Relaxed structures: MgSnBr6

Biaxial strain was applied to MgSnBr6 in the (0001) plane. Positive strain is tensile. The atoms and the rest of the lattice relaxed, so that the only stress is the imposed one.

MgSnBr6 (R-3), relaxed in LDA (VASP):
{"group": "R-3", "cell": {"a": 6.444, "c": 17.718}, "sites": [["Br", "18f", 0.0037, 0.3261, 0.2506], ["Mg", "3a", 0, 0, 0], ["Sn", "3b", 0, 0, 0.5]]}

MgSnBr6 (R-3), relaxed in r2SCAN+D3(BJ) (our DFT code):
{"group": "R-3", "cell": {"a": 6.575, "c": 18.015}, "sites": [["Br", "18f", 0.0022, 0.3391, 0.0834], ["Mg", "3a", 0, 0, 0], ["Sn", "3b", 0, 0, 0.5]]}

MgSnBr6 (R-3), relaxed in HISS+SOC (our DFT code):
{"group": "R-3", "cell": {"a": 6.629, "c": 17.98}, "sites": [["Br", "18f", 0.0018, 0.6774, 0.5827], ["Mg", "3a", 0, 0, 0], ["Sn", "3b", 0, 0, 0.5]]}

MgSnBr6 (R-3), -3% biaxial strain in the (0001) plane, relaxed in r2SCAN (our DFT code):
{"group": "R-3", "cell": {"a": 6.45, "c": 18.46}, "sites": [["Br", "18f", 0.0024, 0.6622, 0.9161], ["Mg", "3a", 0, 0, 0], ["Sn", "3b", 0, 0, 0.5]]}

MgSnBr6 (R-3), -3% biaxial strain in the (0001) plane, relaxed in PBEsol (our DFT code):
{"group": "R-3", "cell": {"a": 6.387, "c": 18.31}, "sites": [["Br", "18f", 0.0035, 0.325, 0.2497], ["Mg", "3a", 0, 0, 0], ["Sn", "3b", 0, 0, 0.5]]}

MgSnBr6 (R-3), -3% biaxial strain in the (0001) plane, relaxed in LDA (VASP):
{"group": "R-3", "cell": {"a": 6.251, "c": 18.143}, "sites": [["Br", "18f", 0.0012, 0.3183, 0.25], ["Mg", "3a", 0, 0, 0], ["Sn", "3b", 0, 0, 0.5]]}

MgSnBr6 (R-3), -3% biaxial strain in the (0001) plane, relaxed in r2SCAN+D3(BJ) (our DFT code):
{"group": "R-3", "cell": {"a": 6.378, "c": 18.382}, "sites": [["Br", "18f", 0.0037, 0.6766, 0.2495], ["Mg", "3a", 0, 0, 0], ["Sn", "3b", 0, 0, 0.5]]}

MgSnBr6 (R-3), -3% biaxial strain in the (0001) plane, relaxed in HSE06 (VASP):
{"group": "R-3", "cell": {"a": 6.491, "c": 18.397}, "sites": [["Br", "18f", 0.0022, 0.3391, 0.0842], ["Mg", "3a", 0, 0, 0], ["Sn", "3b", 0, 0, 0.5]]}

MgSnBr6 (R-3), -3% biaxial strain in the (0001) plane, relaxed in HISS+SOC (our DFT code):
{"group": "R-3", "cell": {"a": 6.432, "c": 18.327}, "sites": [["Br", "18f", 0.0005, 0.3402, 0.0845], ["Mg", "3a", 0, 0, 0], ["Sn", "3b", 0, 0, 0.5]]}

MgSnBr6 (R-3), -1.5% biaxial strain in the (0001) plane, relaxed in r2SCAN (our DFT code):
{"group": "R-3", "cell": {"a": 6.55, "c": 18.277}, "sites": [["Br", "18f", 0.0021, 0.6632, 0.0837], ["Mg", "3a", 0, 0, 0], ["Sn", "3b", 0, 0, 0.5]]}

MgSnBr6 (R-3), -1.5% biaxial strain in the (0001) plane, relaxed in PBEsol (our DFT code):
{"group": "R-3", "cell": {"a": 6.486, "c": 18.113}, "sites": [["Br", "18f", 0.0038, 0.3419, 0.9167], ["Mg", "3a", 0, 0, 0], ["Sn", "3b", 0, 0, 0.5]]}

MgSnBr6 (R-3), -1.5% biaxial strain in the (0001) plane, relaxed in LDA (VASP):
{"group": "R-3", "cell": {"a": 6.348, "c": 17.925}, "sites": [["Br", "18f", 0.0025, 0.3219, 0.2503], ["Mg", "3a", 0, 0, 0], ["Sn", "3b", 0, 0, 0.5]]}

MgSnBr6 (R-3), -1.5% biaxial strain in the (0001) plane, relaxed in r2SCAN+D3(BJ) (our DFT code):
{"group": "R-3", "cell": {"a": 6.476, "c": 18.196}, "sites": [["Br", "18f", 0.0023, 0.3405, 0.9164], ["Mg", "3a", 0, 0, 0], ["Sn", "3b", 0, 0, 0.5]]}

MgSnBr6 (R-3), -1.5% biaxial strain in the (0001) plane, relaxed in HSE06 (VASP):
{"group": "R-3", "cell": {"a": 6.592, "c": 18.22}, "sites": [["Br", "18f", 0.0004, 0.6739, 0.5827], ["Mg", "3a", 0, 0, 0], ["Sn", "3b", 0, 0, 0.5]]}

MgSnBr6 (R-3), -1.5% biaxial strain in the (0001) plane, relaxed in HISS+SOC (our DFT code):
{"group": "R-3", "cell": {"a": 6.532, "c": 18.149}, "sites": [["Br", "18f", 0.0025, 0.3279, 0.4176], ["Mg", "3a", 0, 0, 0], ["Sn", "3b", 0, 0, 0.5]]}

MgSnBr6 (R-3), +1.5% biaxial strain in the (0001) plane, relaxed in r2SCAN (our DFT code):
{"group": "R-3", "cell": {"a": 6.749, "c": 17.931}, "sites": [["Br", "18f", 0.0051, 0.6793, 0.5834], ["Mg", "3a", 0, 0, 0], ["Sn", "3b", 0, 0, 0.5]]}

MgSnBr6 (R-3), +1.5% biaxial strain in the (0001) plane, relaxed in PBEsol (our DFT code):
{"group": "R-3", "cell": {"a": 6.684, "c": 17.743}, "sites": [["Br", "18f", 0.0002, 0.6736, 0.584], ["Mg", "3a", 0, 0, 0], ["Sn", "3b", 0, 0, 0.5]]}

MgSnBr6 (R-3), +1.5% biaxial strain in the (0001) plane, relaxed in LDA (VASP):
{"group": "R-3", "cell": {"a": 6.541, "c": 17.519}, "sites": [["Br", "18f", 0.0023, 0.662, 0.9175], ["Mg", "3a", 0, 0, 0], ["Sn", "3b", 0, 0, 0.5]]}

MgSnBr6 (R-3), +1.5% biaxial strain in the (0001) plane, relaxed in r2SCAN+D3(BJ) (our DFT code):
{"group": "R-3", "cell": {"a": 6.673, "c": 17.842}, "sites": [["Br", "18f", 0.0004, 0.6738, 0.5835], ["Mg", "3a", 0, 0, 0], ["Sn", "3b", 0, 0, 0.5]]}

MgSnBr6 (R-3), +1.5% biaxial strain in the (0001) plane, relaxed in HSE06 (VASP):
{"group": "R-3", "cell": {"a": 6.793, "c": 17.882}, "sites": [["Br", "18f", 0.0086, 0.352, 0.2499], ["Mg", "3a", 0, 0, 0], ["Sn", "3b", 0, 0, 0.5]]}

MgSnBr6 (R-3), +1.5% biaxial strain in the (0001) plane, relaxed in HISS+SOC (our DFT code):
{"group": "R-3", "cell": {"a": 6.731, "c": 17.815}, "sites": [["Br", "18f", 0.0069, 0.3235, 0.5829], ["Mg", "3a", 0, 0, 0], ["Sn", "3b", 0, 0, 0.5]]}

MgSnBr6 (R-3), +3% biaxial strain in the (0001) plane, relaxed in r2SCAN (our DFT code):
{"group": "R-3", "cell": {"a": 6.849, "c": 17.766}, "sites": [["Br", "18f", 0.0082, 0.6565, 0.2504], ["Mg", "3a", 0, 0, 0], ["Sn", "3b", 0, 0, 0.5]]}

MgSnBr6 (R-3), +3% biaxial strain in the (0001) plane, relaxed in PBEsol (our DFT code):
{"group": "R-3", "cell": {"a": 6.782, "c": 17.57}, "sites": [["Br", "18f", 0.0055, 0.6795, 0.5843], ["Mg", "3a", 0, 0, 0], ["Sn", "3b", 0, 0, 0.5]]}

MgSnBr6 (R-3), +3% biaxial strain in the (0001) plane, relaxed in LDA (VASP):
{"group": "R-3", "cell": {"a": 6.638, "c": 17.327}, "sites": [["Br", "18f", 0.0024, 0.6721, 0.4155], ["Mg", "3a", 0, 0, 0], ["Sn", "3b", 0, 0, 0.5]]}

MgSnBr6 (R-3), +3% biaxial strain in the (0001) plane, relaxed in r2SCAN+D3(BJ) (our DFT code):
{"group": "R-3", "cell": {"a": 6.772, "c": 17.671}, "sites": [["Br", "18f", 0.005, 0.3258, 0.5837], ["Mg", "3a", 0, 0, 0], ["Sn", "3b", 0, 0, 0.5]]}

MgSnBr6 (R-3), +3% biaxial strain in the (0001) plane, relaxed in HSE06 (VASP):
{"group": "R-3", "cell": {"a": 6.893, "c": 17.72}, "sites": [["Br", "18f", 0.0095, 0.3582, 0.2502], ["Mg", "3a", 0, 0, 0], ["Sn", "3b", 0, 0, 0.5]]}

MgSnBr6 (R-3), +3% biaxial strain in the (0001) plane, relaxed in HISS+SOC (our DFT code):
{"group": "R-3", "cell": {"a": 6.83, "c": 17.657}, "sites": [["Br", "18f", 0.0107, 0.6545, 0.2499], ["Mg", "3a", 0, 0, 0], ["Sn", "3b", 0, 0, 0.5]]}

MgSnBr6 (R-3), +3% biaxial strain in the (0001) plane, other dimensions held, relaxed in r2SCAN (our DFT code):
{"group": "R-3", "cell": {"a": 6.849, "c": 18.102}, "sites": [["Br", "18f", 0.0083, 0.6545, 0.2499], ["Mg", "3a", 0, 0, 0], ["Sn", "3b", 0, 0, 0.5]]}

MgSnBr6 (R-3), +3% biaxial strain in the (0001) plane, other dimensions held, relaxed in PBEsol (our DFT code):
{"group": "R-3", "cell": {"a": 6.782, "c": 17.925}, "sites": [["Br", "18f", 0.0076, 0.659, 0.2506], ["Mg", "3a", 0, 0, 0], ["Sn", "3b", 0, 0, 0.5]]}

MgSnBr6 (R-3), +3% biaxial strain in the (0001) plane, other dimensions held, relaxed in LDA (VASP):
{"group": "R-3", "cell": {"a": 6.638, "c": 17.718}, "sites": [["Br", "18f", 0.0003, 0.6725, 0.4159], ["Mg", "3a", 0, 0, 0], ["Sn", "3b", 0, 0, 0.5]]}

MgSnBr6 (R-3), +3% biaxial strain in the (0001) plane, other dimensions held, relaxed in r2SCAN+D3(BJ) (our DFT code):
{"group": "R-3", "cell": {"a": 6.772, "c": 18.015}, "sites": [["Br", "18f", 0.0068, 0.3257, 0.5833], ["Mg", "3a", 0, 0, 0], ["Sn", "3b", 0, 0, 0.5]]}

MgSnBr6 (R-3), +3% biaxial strain in the (0001) plane, other dimensions held, relaxed in HSE06 (VASP):
{"group": "R-3", "cell": {"a": 6.893, "c": 18.049}, "sites": [["Br", "18f", 0.0094, 0.3603, 0.2498], ["Mg", "3a", 0, 0, 0], ["Sn", "3b", 0, 0, 0.5]]}

MgSnBr6 (R-3), +3% biaxial strain in the (0001) plane, other dimensions held, relaxed in HISS+SOC (our DFT code):
{"group": "R-3", "cell": {"a": 6.83, "c": 17.978}, "sites": [["Br", "18f", 0.0106, 0.6523, 0.2494], ["Mg", "3a", 0, 0, 0], ["Sn", "3b", 0, 0, 0.5]]}
